Relaxed structures: Ti3Si5C8

One point defect at a time was put into Ti3Si5C8: C vacancy (site 6 of 8); Si vacancy (site 5 of 5); Ti vacancy (site 1 of 3). The perfect cell has 32 atoms. Its lattice was held, and the atoms relaxed.

Ti3Si5C8 (Pm), relaxed in r2SCAN:
{"group": "Pm", "cell": {"a": 5.506, "b": 3.164, "c": 10.428, "beta": 90.04}, "sites": [["C", "1a", 0.0008, 0, 0.0141], ["C", "1a", 0.3346, 0, 0.2538], ["C", "1a", 0.6647, 0, 0.7351], ["C", "1a", 0.9855, 0, 0.4899], ["C", "1b", 0.1649, 0.5, 0.7503], ["C", "1b", 0.5016, 0.5, 0.0124], ["C", "1b", 0.5143, 0.5, 0.4928], ["C", "1b", 0.8337, 0.5, 0.2513], ["Si", "1a", 0.3343, 0, 0.0687], ["Si", "1a", 0.6671, 0, 0.5543], ["Si", "1a", 0.9997, 0, 0.309], ["Si", "1b", 0.5026, 0.5, 0.3109], ["Si", "1b", 0.834, 0.5, 0.0684], ["Ti", "1a", 0.9943, 0, 0.8149], ["Ti", "1b", 0.1662, 0.5, 0.5582], ["Ti", "1b", 0.5016, 0.5, 0.812]]}

Ti3Si5C8 (Pm), relaxed in PBEsol:
{"group": "Pm", "cell": {"a": 5.496, "b": 3.156, "c": 10.39, "beta": 90.09}, "sites": [["C", "1a", 0.0009, 0, 0.0134], ["C", "1a", 0.3348, 0, 0.2536], ["C", "1a", 0.664, 0, 0.736], ["C", "1a", 0.9865, 0, 0.4908], ["C", "1b", 0.1648, 0.5, 0.7505], ["C", "1b", 0.5014, 0.5, 0.0119], ["C", "1b", 0.5137, 0.5, 0.4931], ["C", "1b", 0.8339, 0.5, 0.2513], ["Si", "1a", 0.0004, 0, 0.3089], ["Si", "1a", 0.3342, 0, 0.068], ["Si", "1a", 0.6669, 0, 0.5547], ["Si", "1b", 0.5026, 0.5, 0.3106], ["Si", "1b", 0.8341, 0.5, 0.0675], ["Ti", "1a", 0.9937, 0, 0.8143], ["Ti", "1b", 0.1668, 0.5, 0.559], ["Ti", "1b", 0.5013, 0.5, 0.8123]]}

Ti3Si5C8 (Pm), relaxed in r2SCAN+D3(BJ)-ATM:
{"group": "Pm", "cell": {"a": 5.492, "b": 3.156, "c": 10.401, "beta": 90.05}, "sites": [["C", "1a", 0.0008, 0, 0.0142], ["C", "1a", 0.3346, 0, 0.2538], ["C", "1a", 0.6646, 0, 0.735], ["C", "1a", 0.9855, 0, 0.4899], ["C", "1b", 0.1649, 0.5, 0.7503], ["C", "1b", 0.5016, 0.5, 0.0124], ["C", "1b", 0.5144, 0.5, 0.4927], ["C", "1b", 0.8337, 0.5, 0.2513], ["Si", "1a", 0.3344, 0, 0.0687], ["Si", "1a", 0.6671, 0, 0.5543], ["Si", "1a", 0.9998, 0, 0.3089], ["Si", "1b", 0.5026, 0.5, 0.3108], ["Si", "1b", 0.834, 0.5, 0.0684], ["Ti", "1a", 0.9942, 0, 0.815], ["Ti", "1b", 0.1663, 0.5, 0.5582], ["Ti", "1b", 0.5016, 0.5, 0.8121]]}

A neutral C vacancy (site 6 of 8) in Ti3Si5C8 (Pm), 32-atom cell, spin-polarized, relaxed in r2SCAN:
31
Lattice="0 -6.328 0 5.5059 -3.164 -0.002 -0.0038 3.164 10.4277" pbc="T T T"
Ti 2.743 -1.582 1.943
Ti 5.487 -6.237 1.962
Ti 2.85 -4.746 2.001
Ti 5.487 -3.255 1.962
C 4.627 -7.91 2.566
C 1.833 -6.3 2.734
C 1.833 -3.192 2.734
Ti 4.585 -4.746 4.594
Si 1.829 -3.165 4.627
Ti 4.592 -1.582 4.582
Si 1.829 0.001 4.627
C 2.676 -4.746 5.279
C 0.072 -3.148 5.306
C 2.673 -1.582 5.266
C 0.072 -0.016 5.306
Si 2.736 -4.746 7.189
Si -0.003 -3.161 7.209
Si 2.734 -1.582 7.18
Si -0.003 -0.003 7.209
C 3.66 -3.162 7.778
C 0.914 -1.582 7.817
C 3.66 -0.002 7.778
C 0.911 1.582 7.803
Si 3.665 -3.159 9.722
Si 0.912 -1.582 9.745
Si 3.665 -0.005 9.722
Si 0.905 1.582 9.726
C 5.497 -6.332 10.299
C 2.742 -4.746 10.289
C 5.497 -3.16 10.299
C 2.747 -1.582 10.324

A neutral C vacancy (site 6 of 8) in Ti3Si5C8 (Pm), 32-atom cell, spin-polarized, relaxed in PBEsol:
31
Lattice="0 -6.3129 0 5.4957 -3.1564 -0.0042 -0.008 3.1564 10.3897" pbc="T T T"
Ti 2.733 -1.578 1.939
Ti 5.478 -6.222 1.96
Ti 2.841 -4.735 1.991
Ti 5.478 -3.247 1.96
C 4.623 -7.891 2.547
C 1.826 -6.277 2.713
C 1.826 -3.192 2.713
Ti 4.571 -4.735 4.539
Si 1.826 -3.158 4.605
Ti 4.584 -1.578 4.552
Si 1.826 0.001 4.605
C 2.673 -1.578 5.239
C 2.678 -4.735 5.256
C 0.064 -3.134 5.277
C 0.064 -0.022 5.277
Si 5.487 -6.31 7.179
Si 2.73 -4.735 7.165
Si 5.487 -3.16 7.179
Si 2.727 -1.578 7.154
C 3.65 -3.154 7.753
C 0.909 -1.578 7.792
C 3.65 -0.002 7.753
C 0.905 1.578 7.775
Si 3.654 -3.152 9.695
Si 0.906 -1.578 9.721
Si 3.654 -0.004 9.695
Si 0.9 1.578 9.7
C 5.481 -6.318 10.27
C 2.733 -4.735 10.26
C 5.481 -3.151 10.27
C 2.739 -1.578 10.294

A neutral C vacancy (site 6 of 8) in Ti3Si5C8 (Pm), 32-atom cell, spin-polarized, relaxed in r2SCAN+D3(BJ)-ATM:
31
Lattice="0 -6.3121 0 5.4921 -3.156 -0.0022 -0.0042 3.156 10.4015" pbc="T T T"
Ti 2.734 -1.578 1.938
Ti 5.47 -6.217 1.958
Ti 2.846 -4.734 1.997
Ti 5.47 -3.251 1.958
C 4.615 -7.89 2.558
C 1.826 -6.284 2.726
C 1.826 -3.184 2.726
Ti 4.573 -4.734 4.577
Si 1.824 -3.157 4.615
Ti 4.58 -1.578 4.569
Si 1.824 0.001 4.615
C 2.67 -4.734 5.265
C 0.072 -3.14 5.292
C 2.666 -1.578 5.253
C 0.072 -0.017 5.292
Si 2.73 -4.734 7.171
Si -0.003 -3.153 7.191
Si 2.727 -1.578 7.162
Si -0.003 -0.003 7.191
C 3.651 -3.154 7.759
C 0.912 -1.578 7.798
C 3.651 -0.002 7.759
C 0.908 1.578 7.783
Si 3.656 -3.151 9.698
Si 0.91 -1.578 9.722
Si 3.656 -0.005 9.698
Si 0.903 1.578 9.702
C 5.483 -6.316 10.273
C 2.735 -4.734 10.263
C 5.483 -3.152 10.273
C 2.741 -1.578 10.299

A neutral Si vacancy (site 5 of 5) in Ti3Si5C8 (Pm), 32-atom cell, relaxed in r2SCAN (doubtful: the cell, or its vacuum, may be too small for this result):
31
Lattice="0 -6.328 0 5.5059 -3.164 -0.002 -0.0038 3.164 10.4277" pbc="T T T"
Ti 2.725 -1.582 1.865
Ti 0.001 -3.156 1.963
Ti 0.001 -0.008 1.963
Ti 2.711 -4.746 2.135
C 4.55 -7.91 2.595
C 4.595 -4.746 2.625
C 1.807 -6.409 2.723
C 1.807 -3.083 2.723
Ti 4.573 -4.746 4.616
Si 1.812 -3.163 4.598
Ti 4.554 -1.582 4.588
Si 1.812 -0.001 4.598
C 2.671 -4.746 4.94
C 0.078 -3.191 5.3
C 2.634 -1.582 5.26
C 0.078 0.027 5.3
Si 0.045 -3.134 7.125
Si 2.68 -1.582 7.098
Si 0.045 -0.03 7.125
C 0.921 -1.582 7.843
C 3.916 -2.716 7.91
C 3.916 -0.448 7.91
C 0.502 1.582 7.923
Si 3.71 -3.103 9.769
Si 0.94 -1.582 9.784
Si 3.71 -0.061 9.769
Si 0.893 1.582 9.762
C 2.775 -4.746 10.091
C 0.028 -3.151 10.338
C 0.028 -0.013 10.338
C 2.746 -1.582 10.42

A neutral Si vacancy (site 5 of 5) in Ti3Si5C8 (Pm), 32-atom cell, relaxed in PBEsol (doubtful: the cell, or its vacuum, may be too small for this result):
31
Lattice="0 -6.3129 0 5.4957 -3.1564 -0.0042 -0.008 3.1564 10.3897" pbc="T T T"
C 2.753 -4.735 0.012
Ti 2.71 -1.578 1.82
Ti 5.482 -6.294 1.948
Ti 5.482 -3.176 1.948
Ti 2.69 -4.735 2.089
C 4.525 -7.891 2.553
C 1.791 -6.388 2.706
C 4.555 -4.735 2.657
C 1.791 -3.082 2.706
Ti 4.471 -1.578 4.547
Ti 4.496 -4.735 4.635
Si 1.729 -3.152 4.58
Si 1.729 -0.005 4.58
C 2.572 -4.735 5.003
C 2.554 -1.578 5.22
C 5.488 -6.348 5.281
C 5.488 -3.121 5.281
Si 0.045 -3.201 7.134
Si 2.567 -1.578 7.055
Si 0.045 0.044 7.134
C 0.826 -1.578 7.814
C 0.868 1.578 7.802
C 3.948 -2.453 7.932
C 3.948 -0.703 7.932
Si 3.749 -3.065 9.723
Si 0.946 -1.578 9.746
Si 3.749 -0.092 9.723
Si 1.011 1.578 9.678
C 2.877 -4.735 10.058
C 0.086 -3.179 10.288
C 0.086 0.023 10.288

A neutral Si vacancy (site 5 of 5) in Ti3Si5C8 (Pm), 32-atom cell, relaxed in r2SCAN+D3(BJ)-ATM (doubtful: the cell, or its vacuum, may be too small for this result):
31
Lattice="0 -6.3121 0 5.4921 -3.156 -0.0022 -0.0042 3.156 10.4015" pbc="T T T"
Ti 2.717 -1.578 1.859
Ti 0.002 -3.148 1.959
Ti 0.002 -0.008 1.959
Ti 2.705 -4.734 2.116
C 4.537 -7.89 2.586
C 4.58 -4.734 2.619
C 1.805 -6.389 2.719
C 1.805 -3.079 2.719
Ti 4.559 -4.734 4.608
Si 1.81 -3.158 4.591
Ti 4.541 -1.578 4.575
Si 1.81 0.002 4.591
C 2.664 -4.734 4.96
C 2.627 -1.578 5.247
C 0.077 -3.183 5.284
C 0.077 0.027 5.284
Si 0.044 -3.125 7.105
Si 2.674 -1.578 7.081
Si 0.044 -0.032 7.105
C 0.919 -1.578 7.822
C 3.9 -2.722 7.886
C 3.9 -0.434 7.886
C 0.507 1.578 7.899
Si 3.701 -3.097 9.743
Si 3.701 -0.059 9.743
Si 0.891 1.578 9.736
Si 0.937 -1.578 9.758
C 2.767 -4.734 10.066
C 0.028 -3.144 10.312
C 0.028 -0.013 10.312
C 2.739 -1.578 10.389

A neutral Ti vacancy (site 1 of 3) in Ti3Si5C8 (Pm), 32-atom cell, relaxed in r2SCAN:
31
Lattice="0 -6.328 0 5.5059 -3.164 -0.002 -0.0038 3.164 10.4277" pbc="T T T"
C 5.084 -2.575 1.446
Ti 5.239 -6.855 1.876
Ti 2.766 -4.644 2.024
Ti 2.763 -1.838 2.019
C 4.298 -3.23 2.449
C 1.445 -3.232 2.846
C 3.364 -6.409 3.046
Ti 4.552 -4.783 4.398
Ti 4.499 -1.616 4.52
Si 1.719 -3.21 4.72
Si 2.064 -0.022 4.709
C 0.17 -0.023 5.18
C 5.473 -6.345 5.375
C 2.728 -4.707 5.364
C 2.684 -1.673 5.386
Si 5.42 -6.307 7.24
Si 5.489 -3.138 7.168
Si 2.694 -4.711 7.256
Si 2.69 -1.593 7.26
C 3.635 -3.148 7.831
C 0.85 -1.56 7.84
C 3.586 0.014 7.837
C 0.843 1.624 7.874
Si 0.82 -1.535 9.743
Si 3.538 0.039 9.743
Si 3.565 -3.147 9.766
Si 0.793 1.63 9.825
C 5.388 -3.118 10.349
C 5.354 -6.22 10.42
C 2.646 -1.555 10.363
C 2.626 1.611 10.358

A neutral Ti vacancy (site 1 of 3) in Ti3Si5C8 (Pm), 32-atom cell, relaxed in PBEsol:
31
Lattice="0 -6.3129 0 5.4957 -3.1564 -0.0042 -0.008 3.1564 10.3897" pbc="T T T"
C 5.349 -9.366 0.005
C 5.067 -2.578 1.441
Ti 5.217 -6.838 1.873
Ti 2.749 -4.635 2.023
Ti 2.751 -1.833 2.02
C 4.284 -3.226 2.451
C 1.435 -3.217 2.824
C 3.37 -6.392 3.032
Ti 4.542 -4.776 4.358
Ti 4.489 -1.612 4.484
Si 1.719 -3.202 4.699
Si 2.067 -0.02 4.676
C 0.173 -0.025 5.14
C 5.455 -6.331 5.343
C 2.736 -4.693 5.337
C 2.688 -1.672 5.361
Si 5.475 -3.127 7.127
Si 5.405 -6.29 7.211
Si 2.686 -4.698 7.231
Si 2.682 -1.587 7.237
C 3.63 -3.139 7.802
C 0.843 -1.553 7.811
C 3.576 0.015 7.809
C 0.838 1.622 7.844
Si 3.554 -3.141 9.738
Si 0.812 -1.531 9.718
Si 3.526 0.037 9.716
Si 0.786 1.626 9.793
C 5.373 -3.11 10.319
C 2.637 -1.554 10.335
C 2.618 1.607 10.33

A neutral Ti vacancy (site 1 of 3) in Ti3Si5C8 (Pm), 32-atom cell, relaxed in r2SCAN+D3(BJ)-ATM:
31
Lattice="0 -6.3121 0 5.4921 -3.156 -0.0022 -0.0042 3.156 10.4015" pbc="T T T"
C 5.071 -2.57 1.451
Ti 5.219 -6.832 1.869
Ti 2.747 -4.637 2.02
Ti 2.752 -1.836 2.014
C 4.284 -3.232 2.449
C 1.432 -3.219 2.84
C 3.35 -6.396 3.036
Ti 4.545 -4.77 4.38
Ti 4.492 -1.615 4.505
Si 1.716 -3.201 4.709
Si 2.062 -0.022 4.693
C 0.173 -0.025 5.166
C 2.725 -4.695 5.347
C 5.459 -6.33 5.36
C 2.681 -1.67 5.372
Si 5.477 -3.129 7.148
Si 5.407 -6.291 7.222
Si 2.689 -4.699 7.237
Si 2.684 -1.589 7.242
C 3.628 -3.14 7.81
C 0.848 -1.555 7.82
C 3.578 0.014 7.817
C 0.842 1.621 7.853
Si 3.556 -3.138 9.741
Si 0.818 -1.53 9.719
Si 3.529 0.039 9.72
Si 0.792 1.628 9.801
C 5.375 -3.108 10.322
C 2.639 -1.551 10.337
C 2.62 1.609 10.332
C 5.341 -6.204 10.397
